Relaxed structures: HfPt2Se5Te

In HfPt2Se5Te, every Pt atom was replaced by Nb, Mo or Sn. Each began in the structure of HfPt2Se5Te, and the atoms and the lattice relaxed within its symmetry.

HfPt2Se5Te (Cm), relaxed in r2SCAN+rVV10:
{"group": "Cm", "cell": {"a": 14.244, "b": 3.766, "c": 8.374, "beta": 105.5}, "sites": [["Hf", "2a", 0.1509, 0.5, 0.302], ["Pt", "2a", 0.0012, 0, 0.0169], ["Pt", "2a", 0.3385, 0, 0.6747], ["Se", "2a", 0.0141, 0.5, 0.8241], ["Se", "2a", 0.1562, 0, 0.5364], ["Se", "2a", 0.1891, 0, 0.108], ["Se", "2a", 0.3232, 0.5, 0.8695], ["Se", "2a", 0.4632, 0, 0.1997], ["Te", "2a", 0.3637, 0.5, 0.4685]]}

HfPt2Se5Te (Cm), relaxed in rVV10:
{"group": "Cm", "cell": {"a": 14.123, "b": 3.843, "c": 8.441, "beta": 103.93}, "sites": [["Hf", "2a", 0.1495, 0.5, 0.3002], ["Pt", "2a", 0.002, 0, 0.0182], ["Pt", "2a", 0.3388, 0, 0.6743], ["Se", "2a", 0.018, 0.5, 0.8227], ["Se", "2a", 0.1531, 0, 0.5362], ["Se", "2a", 0.1935, 0, 0.1091], ["Se", "2a", 0.3208, 0.5, 0.8706], ["Se", "2a", 0.4598, 0, 0.2035], ["Te", "2a", 0.3646, 0.5, 0.4653]]}

HfNb2Se5Te (Cm), relaxed in rVV10:
{"group": "Cm", "cell": {"a": 14.297, "b": 3.632, "c": 8.948, "beta": 108.29}, "sites": [["Hf", "2a", 0.3422, 0, 0.6732], ["Nb", "2a", 0.0102, 0, 0.0169], ["Nb", "2a", 0.1555, 0.5, 0.3057], ["Se", "2a", 0.0357, 0.5, 0.8129], ["Se", "2a", 0.2024, 0, 0.131], ["Se", "2a", 0.3103, 0.5, 0.871], ["Se", "2a", 0.3551, 0.5, 0.4606], ["Se", "2a", 0.4634, 0, 0.1938], ["Te", "2a", 0.1252, 0, 0.5349]]}

HfMo2Se5Te (Cm), relaxed in rVV10:
{"group": "Cm", "cell": {"a": 14.78, "b": 3.506, "c": 8.814, "beta": 109.43}, "sites": [["Hf", "2a", 0.3494, 0, 0.6847], ["Mo", "2a", 0.0185, 0, 0.037], ["Mo", "2a", 0.1438, 0.5, 0.2787], ["Se", "2a", 0.0363, 0.5, 0.8169], ["Se", "2a", 0.2009, 0, 0.1216], ["Se", "2a", 0.3175, 0.5, 0.8829], ["Se", "2a", 0.3395, 0.5, 0.4508], ["Se", "2a", 0.4632, 0, 0.1997], ["Te", "2a", 0.1309, 0, 0.5278]]}

HfSn2Se5Te (Cm), relaxed in rVV10:
{"group": "Cm", "cell": {"a": 14.312, "b": 3.851, "c": 9.385, "beta": 102.12}, "sites": [["Hf", "2a", 0.1526, 0.5, 0.3333], ["Se", "2a", 0.0352, 0.5, 0.8021], ["Se", "2a", 0.1362, 0, 0.5267], ["Se", "2a", 0.1953, 0, 0.1496], ["Se", "2a", 0.3043, 0.5, 0.8707], ["Se", "2a", 0.4686, 0, 0.1964], ["Sn", "2a", 0.0057, 0, 0.9966], ["Sn", "2a", 0.3371, 0, 0.679], ["Te", "2a", 0.3649, 0.5, 0.4456]]}

HfSn2Se5Te (Cm), held on the lattice of HfPt2Se5Te, relaxed in r2SCAN+rVV10:
{"group": "Cm", "cell": {"a": 14.235, "b": 3.767, "c": 8.375, "beta": 105.5}, "sites": [["Hf", "2a", 0.1608, 0.5, 0.3356], ["Se", "2a", 0.0286, 0.5, 0.7934], ["Se", "2a", 0.1359, 0, 0.5425], ["Se", "2a", 0.1941, 0, 0.133], ["Se", "2a", 0.3063, 0.5, 0.8793], ["Se", "2a", 0.4709, 0, 0.2061], ["Sn", "2a", 0.0025, 0, 0.9977], ["Sn", "2a", 0.3316, 0, 0.6701], ["Te", "2a", 0.3693, 0.5, 0.4424]]}

HfSn2Se5Te (Cm), held on the lattice of HfPt2Se5Te, relaxed in rVV10:
{"group": "Cm", "cell": {"a": 14.112, "b": 3.844, "c": 8.439, "beta": 103.89}, "sites": [["Hf", "2a", 0.1589, 0.5, 0.3346], ["Se", "2a", 0.034, 0.5, 0.7898], ["Se", "2a", 0.1319, 0, 0.5406], ["Se", "2a", 0.1991, 0, 0.1357], ["Se", "2a", 0.3021, 0.5, 0.8833], ["Se", "2a", 0.4678, 0, 0.2076], ["Sn", "2a", 0.0043, 0, 0.9949], ["Sn", "2a", 0.3311, 0, 0.6733], ["Te", "2a", 0.3708, 0.5, 0.4402]]}
